Relaxed structures: Ag3PO4

Biaxial strain was applied to Ag3PO4 in the (001) plane. Positive strain is tensile. The atoms and the rest of the lattice relaxed, so that the only stress is the imposed one.

Ag3PO4 (P-43n), unstable to distortion according to a learned potential, relaxed in BEEF-vdW (VASP):
{"group": "P-43n", "cell": {"a": 6.151}, "sites": [["Ag", "6c", 0, 0.25, 0.5], ["O", "8e", 0.1468, 0.1468, 0.1468], ["P", "2a", 0, 0, 0]]}

Ag3PO4 (P-43n), +0.75% biaxial strain in the (001) plane, relaxed in HSE06 (VASP):
{"group": "P-42c", "cell": {"a": 6.104, "c": 6.004}, "sites": [["Ag", "2e", 0, 0, 0], ["Ag", "4h", 0.25, 0.5, 0.75], ["O", "8n", 0.146, 0.3532, 0.1016], ["P", "2d", 0, 0.5, 0.25]]}

Ag3PO4 (P-43n), +0.75% biaxial strain in the (001) plane, relaxed in PBEsol (VASP):
{"group": "P-42c", "cell": {"a": 6.017, "c": 5.912}, "sites": [["Ag", "2e", 0, 0, 0], ["Ag", "4h", 0.2515, 0.5, 0.75], ["O", "8n", 0.1496, 0.3492, 0.0981], ["P", "2d", 0, 0.5, 0.25]]}

Ag3PO4 (P-43n), +0.75% biaxial strain in the (001) plane, relaxed in r2SCAN (VASP):
{"group": "P-42c", "cell": {"a": 6.062, "c": 5.959}, "sites": [["Ag", "2e", 0, 0, 0], ["Ag", "4h", 0.2515, 0.5, 0.75], ["O", "8n", 0.1473, 0.3516, 0.1004], ["P", "2d", 0, 0.5, 0.25]]}

Ag3PO4 (P-43n), +1.5% biaxial strain in the (001) plane, relaxed in HSE06 (VASP):
{"group": "P-42c", "cell": {"a": 6.15, "c": 5.951}, "sites": [["Ag", "2e", 0, 0, 0], ["Ag", "4h", 0.2512, 0.5, 0.75], ["O", "8n", 0.1446, 0.3535, 0.1006], ["P", "2d", 0, 0.5, 0.25]]}

Ag3PO4 (P-43n), +1.5% biaxial strain in the (001) plane, relaxed in PBEsol (VASP):
{"group": "P-42c", "cell": {"a": 6.061, "c": 5.852}, "sites": [["Ag", "2e", 0, 0, 0], ["Ag", "4h", 0.2546, 0.5, 0.75], ["O", "8n", 0.1482, 0.3494, 0.097], ["P", "2d", 0, 0.5, 0.25]]}

Ag3PO4 (P-43n), +1.5% biaxial strain in the (001) plane, relaxed in r2SCAN (VASP):
{"group": "P-42c", "cell": {"a": 6.107, "c": 5.905}, "sites": [["Ag", "2e", 0, 0, 0], ["Ag", "4h", 0.2536, 0.5, 0.75], ["O", "8n", 0.146, 0.3519, 0.0994], ["P", "2d", 0, 0.5, 0.25]]}

Ag3PO4 (P-43n), +2.25% biaxial strain in the (001) plane, relaxed in HSE06 (VASP):
{"group": "P-42c", "cell": {"a": 6.195, "c": 5.908}, "sites": [["Ag", "2e", 0, 0, 0], ["Ag", "4h", 0.2508, 0.5, 0.75], ["O", "8n", 0.1434, 0.3541, 0.0997], ["P", "2d", 0, 0.5, 0.25]]}

Ag3PO4 (P-43n), +2.25% biaxial strain in the (001) plane, relaxed in PBEsol (VASP):
{"group": "P-42c", "cell": {"a": 6.106, "c": 5.793}, "sites": [["Ag", "2e", 0, 0, 0], ["Ag", "4h", 0.2596, 0.5, 0.75], ["O", "8n", 0.1468, 0.3495, 0.096], ["P", "2d", 0, 0.5, 0.25]]}

Ag3PO4 (P-43n), +2.25% biaxial strain in the (001) plane, relaxed in r2SCAN (VASP):
{"group": "P-42c", "cell": {"a": 6.152, "c": 5.851}, "sites": [["Ag", "2e", 0, 0, 0], ["Ag", "4h", 0.2568, 0.5, 0.75], ["O", "8n", 0.1448, 0.3522, 0.0985], ["P", "2d", 0, 0.5, 0.25]]}

Ag3PO4 (P-43n), +2.25% biaxial strain in the (001) plane, relaxed in BEEF-vdW (VASP):
{"group": "P-42c", "cell": {"a": 6.29, "c": 5.997}, "sites": [["Ag", "2e", 0, 0, 0], ["Ag", "4h", 0.2525, 0.5, 0.75], ["O", "8n", 0.143, 0.3544, 0.1004], ["P", "2d", 0, 0.5, 0.25]]}

Ag3PO4 (P-43n), +2.25% biaxial strain in the (001) plane, other dimensions held, relaxed in HSE06 (VASP):
{"group": "P-42c", "cell": {"a": 6.195, "c": 6.059}, "sites": [["Ag", "2e", 0, 0, 0], ["Ag", "4h", 0.2491, 0.5, 0.75], ["O", "8n", 0.1441, 0.3548, 0.1025], ["P", "2d", 0, 0.5, 0.25]]}

Ag3PO4 (P-43n), +2.25% biaxial strain in the (001) plane, other dimensions held, relaxed in PBEsol (VASP):
{"group": "P-42c", "cell": {"a": 6.106, "c": 5.972}, "sites": [["Ag", "2e", 0, 0, 0], ["Ag", "4h", 0.2499, 0.5, 0.75], ["O", "8n", 0.1478, 0.3509, 0.099], ["P", "2d", 0, 0.5, 0.25]]}

Ag3PO4 (P-43n), +2.25% biaxial strain in the (001) plane, other dimensions held, relaxed in r2SCAN (VASP):
{"group": "P-42c", "cell": {"a": 6.152, "c": 6.017}, "sites": [["Ag", "2e", 0, 0, 0], ["Ag", "4h", 0.2509, 0.5, 0.75], ["O", "8n", 0.1456, 0.3533, 0.1013], ["P", "2d", 0, 0.5, 0.25]]}
